Crystal record: Sc2NiAs (Amm2)

The starting structure is a calculated one from the Alexandria database (agm003191261).

How was it computed?
Our DFT code relaxed the cell in r2SCAN, with our DFT code's soft PAW datasets, plane waves to 500 eV, Gaussian smearing of 0.1 eV. A copy was also relaxed with the hybrid HSE06 (our DFT code) and PBEsol (our DFT code).

Computing times, on virtual CPUs of a shared AMD EPYC server
Method | k-points | One run
r2SCAN (our DFT code) | 10×11×11 | 86 s on 1 CPU
r2SCAN (GPAW) | 10×11×11 | not given
PBEsol (our DFT code) | 10×11×11 | 59 s on 1 CPU
r2SCAN+rVV10 (VASP) | 10×11×11 | not given
SCAN+rVV10 (VASP) | 10×11×11 | not given
HSE06 (our DFT code) | 8×9×9 | 2.5 min on 4 CPUs
PBEsol+DMFT (w2dynamics) | 12×10×12 | not given
One run is the wall time to compute the 4-atom cell from scratch, at fixed geometry with those k-points, plus any analysis of its bands, orbitals and charges, which differs between methods. DMFT's k-points and times are for primitive cells, which can have fewer atoms, and one run covers its bands and all the iterations of its loop.

The properties listed below are for a state with no moment on Ni. HSE06 tends to make a metal's bands too wide and its moments too large, so a GGA is often nearer to measurement. The density of states is a broadened average over interpolated bands, and can be 20% or more from the value at the Fermi level itself. The k-mesh alone can make changes of about 3% in the density of states, so its trend here is hardly resolved.

Where are the atoms?
The crystal is orthorhombic (Amm2). Its primitive cell in fractional coordinates:
a, b, c = 3.836, 5.303, 5.303 Å; α, β, γ = 40.89°, 90°, 90°
Sc 0 0.0004 0.0004
Sc 0.5 0.7148 0.7148
Ni 0 0.2709 0.2709
As 0.5 0.43 0.43

What does the calculation predict?
Formation energy (eV/atom): r2SCAN gives −1.015, HSE06 gives −1.049, PBEsol gives −0.952
Volume per atom (Å³): r2SCAN gives 17.65, HSE06 gives 17.65, PBEsol gives 17.19
Bulk modulus (GPa): HSE06 gives 111, PBEsol gives 112
Density of states at E_F (states/eV per atom): r2SCAN gives 0.52, HSE06 gives 0.37, PBEsol gives 0.67
Shear modulus (GPa): HSE06 gives 68, PBEsol gives 64
Debye temperature from elasticity (K): HSE06 gives 457, PBEsol gives 443

It has no band gap in r2SCAN, and the states at the Fermi level are mainly Sc d. It has none in HSE06 either. Dynamical mean-field theory (PBEsol+DMFT in w2dynamics; U = 8.5 eV and J = 0.93 eV on Ni d; a static U of 2 eV on As p) describes the paramagnet at 600 K. Such results depend on U and J, and some true Mott insulators stay metals. The paramagnet is a Fermi liquid. It has a mass enhancement of 1.1 and no large unscreened d moment.

What is known of its stability?
At 0 K, r2SCAN finds no imaginary vibration at the zone centre, though the machine-learned potential PET-OMat-S finds it unstable, with imaginary vibration in a supercell of 64 atoms (down to 34i cm⁻¹).